Relaxed structures: Pt4S2Se3Te3

The amount of I in Pt4S2Se3Te3 was varied, by putting it in place of one Te atom (site 2 of 3) in cells of 48 and 24 atoms. In each cell the atoms and the lattice relaxed.

Pt4S2Se3Te3 (Pm), relaxed in rVV10:
{"group": "Pm", "cell": {"a": 5.221, "b": 3.904, "c": 13.46, "beta": 90.58}, "sites": [["Pt", "1a", 0.0097, 0, 0.2447], ["Pt", "1a", 0.9872, 0, 0.7568], ["Pt", "1b", 0.0021, 0.5, 0.9967], ["Pt", "1b", 0.993, 0.5, 0.5015], ["S", "1b", 0.2174, 0.5, 0.8363], ["S", "1b", 0.7877, 0.5, 0.16], ["Se", "1a", 0.2315, 0, 0.5896], ["Se", "1a", 0.7358, 0, 0.9191], ["Se", "1a", 0.7541, 0, 0.4127], ["Te", "1a", 0.2909, 0, 0.0777], ["Te", "1b", 0.2811, 0.5, 0.3346], ["Te", "1b", 0.7096, 0.5, 0.6701]]}

Pt4S2Se3Te3 (Pm), relaxed in HSE06+D3(BJ):
{"group": "Pm", "cell": {"a": 4.81, "b": 3.791, "c": 13.088, "beta": 90.4}, "sites": [["Pt", "1a", 0.0006, 0, 0.245], ["Pt", "1a", 0.9964, 0, 0.7569], ["Pt", "1b", 0.995, 0.5, 0.5014], ["Pt", "1b", 0.9982, 0.5, 0.9965], ["S", "1b", 0.2336, 0.5, 0.8372], ["S", "1b", 0.7707, 0.5, 0.1603], ["Se", "1a", 0.2453, 0, 0.5878], ["Se", "1a", 0.7261, 0, 0.917], ["Se", "1a", 0.7434, 0, 0.4149], ["Te", "1a", 0.297, 0, 0.079], ["Te", "1b", 0.2892, 0.5, 0.3326], ["Te", "1b", 0.7045, 0.5, 0.6713]]}

I substituting for Te (site 2 of 3) in Pt4S2Se3Te3 (Pm), 8.33% I, relaxed in r2SCAN+D3(BJ):
48
Lattice="5.2422 7.6218 0.018 5.2422 -7.6218 0.018 5.2028 0 -13.141" pbc="T T T"
Pt 10.463 -5.716 -13.085
Pt 10.458 -1.909 -13.082
Pt 10.483 1.905 -13.067
Pt 10.458 5.719 -13.082
Se 9.073 -3.803 -12.096
Se 9.099 0.014 -12.064
Se 14.315 -0.007 -12.078
Se 9.099 3.797 -12.064
S 6.303 -1.887 -10.965
S 6.287 1.905 -10.96
S 11.546 -1.924 -10.947
S 11.594 1.905 -10.932
Pt 10.329 -3.814 -9.925
Pt 5.086 0.003 -9.943
Pt 10.385 -0.004 -9.913
Pt 10.385 3.815 -9.913
Te 8.908 -5.716 -8.799
Te 8.934 -1.887 -8.784
Te 8.974 1.905 -8.779
Te 8.934 5.698 -8.784
Se 6.412 -3.797 -7.738
Se 6.349 0.018 -7.744
Se 11.654 -0.014 -7.72
Se 6.349 3.793 -7.744
Pt 5.185 -1.904 -6.584
Pt 10.427 -1.907 -6.566
Pt 5.11 1.905 -6.622
Pt 10.465 1.905 -6.563
Se 9.168 -3.793 -5.408
Se 3.926 -0.018 -5.426
Se 9.25 -0.002 -5.41
Se 9.25 3.813 -5.41
Te 6.729 -5.716 -4.378
Te 6.696 -1.895 -4.382
I 6.747 1.905 -4.359
Te 6.696 5.706 -4.382
Pt 5.324 -3.815 -3.206
Pt 5.269 -0.026 -3.185
Pt 10.566 0.005 -3.188
Pt 5.269 3.837 -3.185
S 4.186 -1.886 -2.118
S 9.428 -1.925 -2.1
S 4.133 1.905 -2.059
S 9.434 1.905 -2.092
Te 6.754 -3.811 -0.983
Te 1.512 0 -1.001
Te 6.749 -0.009 -0.992
Te 6.749 3.82 -0.992

I substituting for Te (site 2 of 3) in Pt4S2Se3Te3 (Pm), 8.33% I, relaxed in rVV10:
48
Lattice="5.2457 7.8071 0.0175 5.2457 -7.8071 0.0175 5.2087 0 -13.4482" pbc="T T T"
Pt 10.478 -5.855 -13.39
Pt 10.466 -1.955 -13.386
Pt 10.475 1.952 -13.375
Pt 10.466 5.859 -13.386
Se 9.071 -3.9 -12.368
Se 14.317 -0.003 -12.35
Se 9.077 0.007 -12.345
Se 9.077 3.896 -12.345
S 11.587 -1.962 -11.213
S 6.341 -1.941 -11.231
S 6.343 1.952 -11.232
S 11.613 1.952 -11.199
Pt 10.374 -3.905 -10.161
Pt 5.128 0.002 -10.179
Pt 10.397 -0.003 -10.149
Pt 10.397 3.906 -10.149
Te 8.932 -5.855 -9.015
Te 8.937 -1.944 -8.998
Te 8.956 1.952 -8.994
Te 8.937 5.847 -8.998
Se 6.442 -3.897 -7.914
Se 6.413 0.009 -7.92
Se 11.688 -0.007 -7.896
Se 6.413 3.895 -7.92
Pt 5.141 1.952 -6.78
Pt 5.193 -1.952 -6.74
Pt 10.438 -1.951 -6.722
Pt 10.454 1.952 -6.718
Se 3.912 -0.014 -5.562
Se 9.157 -3.889 -5.544
Se 9.213 -0.01 -5.543
Se 9.213 3.913 -5.543
Te 6.727 -5.855 -4.481
Te 6.706 -1.95 -4.48
I 6.769 1.952 -4.454
Te 6.706 5.853 -4.48
Pt 5.305 -3.91 -3.278
Pt 5.258 -0.031 -3.256
Pt 10.55 0.006 -3.261
Pt 5.258 3.935 -3.256
S 4.151 -1.937 -2.157
S 9.397 -1.966 -2.139
S 4.101 1.952 -2.109
S 9.403 1.952 -2.127
Te 6.777 -3.903 -1.013
Te 1.532 0 -1.031
Te 6.766 -0.006 -1.015
Te 6.766 3.909 -1.015

I substituting for Te (site 2 of 3) in Pt4S2Se3Te3 (Pm), 8.33% I, relaxed in HSE06+D3(BJ) (doubtful: it relaxed to a cell whose proportions differ from the given one's by over 8%):
48
Lattice="4.816 7.5962 0.0146 4.816 -7.5962 0.0146 4.7882 0 -13.0861" pbc="T T T"
Pt 9.605 -5.697 -13.026
Pt 9.595 -1.903 -13.024
Pt 9.603 1.899 -13.016
Pt 9.595 5.701 -13.024
Se 8.288 -3.795 -12.002
Se 8.291 0.006 -11.985
Se 13.104 -0.003 -11.987
Se 8.291 3.792 -11.985
S 5.913 -1.891 -10.945
S 10.729 -1.907 -10.931
S 5.916 1.899 -10.945
S 10.751 1.899 -10.92
Pt 9.581 -3.798 -9.889
Pt 4.765 0 -9.904
Pt 9.6 0 -9.883
Pt 9.6 3.798 -9.883
Te 8.19 -5.697 -8.781
Te 8.187 -1.889 -8.773
Te 8.2 1.899 -8.769
Te 8.187 5.687 -8.773
Se 5.991 -3.795 -7.681
Se 5.967 0.002 -7.687
Se 10.807 -0.003 -7.667
Se 5.967 3.796 -7.687
Pt 4.781 -1.905 -6.56
Pt 4.744 1.899 -6.587
Pt 9.597 -1.893 -6.546
Pt 9.608 1.899 -6.54
Se 8.352 -3.775 -5.423
Se 3.536 -0.023 -5.438
Se 8.402 -0.007 -5.423
Se 8.402 3.805 -5.423
Te 6.216 -5.697 -4.338
Te 6.199 -1.904 -4.339
I 6.215 1.899 -4.322
Te 6.199 5.702 -4.339
Pt 4.823 -3.806 -3.194
Pt 4.784 -0.027 -3.18
Pt 9.639 0.008 -3.18
Pt 4.784 3.825 -3.18
S 3.725 -1.891 -2.098
S 8.541 -1.907 -2.084
S 3.674 1.899 -2.055
S 8.547 1.899 -2.07
Te 6.251 -3.8 -1.007
Te 1.435 0.002 -1.022
Te 6.238 -0.009 -1.012
Te 6.238 3.807 -1.012

I substituting for Te (site 2 of 3) in Pt4S2Se3Te3 (Pm), 16.7% I, relaxed in r2SCAN+D3(BJ):
24
Lattice="-5.2747 -3.8107 -0.0103 5.2747 -3.8107 0.0103 0.0192 -3.8107 13.158" pbc="T T T"
Pt 0.024 -5.716 0.041
Pt 0.024 -1.905 0.053
Se -1.364 -3.816 1.036
Se 3.91 -3.805 1.046
S 1.105 -5.716 2.173
S 1.105 -1.905 2.202
Pt -0.102 -7.618 3.202
Pt -0.102 -3.815 3.202
Te -1.509 -5.716 4.342
Te 3.749 -5.716 4.347
Se 1.171 -7.621 5.395
Se 1.171 -3.811 5.395
Pt -0.04 -5.716 6.519
Pt 5.239 -5.716 6.563
Se -1.255 -7.607 7.698
Se -1.255 -3.825 7.698
Te -3.804 -5.716 8.75
I 1.575 -5.716 8.786
Pt 0.063 -7.636 9.957
Pt 0.063 -3.796 9.957
S -1.011 -9.527 11.022
S -1.069 -5.716 11.063
Te -3.738 -7.629 12.146
Te 1.536 -7.614 12.156

I substituting for Te (site 2 of 3) in Pt4S2Se3Te3 (Pm), 16.7% I, relaxed in rVV10:
24
Lattice="-5.2668 -3.9051 -0.0133 5.2668 -3.9051 0.0133 0.0259 -3.9051 13.4632" pbc="T T T"
Pt 0.021 -5.858 0.046
Pt 0.021 -1.953 0.054
Se -1.383 -3.909 1.069
Se 3.884 -3.901 1.082
S 1.14 -5.858 2.214
S 1.138 -1.953 2.24
Pt -0.079 -7.808 3.273
Pt -0.079 -3.908 3.273
Te -1.513 -5.858 4.428
Te 3.738 -5.858 4.444
Se 1.215 -7.811 5.526
Se 1.215 -3.904 5.526
Pt -0.035 -5.858 6.667
Pt 5.235 -5.858 6.718
Se -1.284 -7.792 7.871
Se -1.284 -3.923 7.871
Te -3.787 -5.858 8.954
I 1.587 -5.858 8.992
Pt 0.048 -7.828 10.193
Pt 0.048 -3.887 10.193
S -1.046 -9.763 11.294
S -1.099 -5.858 11.326
Te -3.709 -7.817 12.421
Te 1.558 -7.804 12.434

I substituting for Te (site 2 of 3) in Pt4S2Se3Te3 (Pm), 16.7% I, relaxed in HSE06+D3(BJ) (doubtful: it relaxed to a cell whose proportions differ from the given one's by over 8%):
24
Lattice="-4.8385 -3.7993 -0.0027 4.8385 -3.7993 0.0027 -0.0013 -3.7993 13.1091" pbc="T T T"
Pt 0.006 -5.699 0.051
Pt 0 -1.9 0.057
Se -1.315 -3.805 1.073
Se 3.523 -3.793 1.076
S 1.135 -5.699 2.139
S 1.131 -1.9 2.165
Pt -0.022 -7.598 3.186
Pt -0.022 -3.8 3.186
Te -1.414 -5.699 4.297
Te 3.408 -5.699 4.3
Se 1.178 -7.6 5.405
Se 1.178 -3.798 5.405
Pt -0.03 -5.699 6.5
Pt 4.804 -5.699 6.531
Se -1.257 -7.585 7.636
Se -1.257 -3.813 7.636
Te -3.464 -5.699 8.753
I 1.44 -5.699 8.767
Pt -0.023 -7.61 9.916
Pt -0.023 -3.788 9.916
S -1.065 -9.498 11.005
S -1.12 -5.699 11.031
Te -3.403 -7.607 12.084
Te 1.436 -7.59 12.086
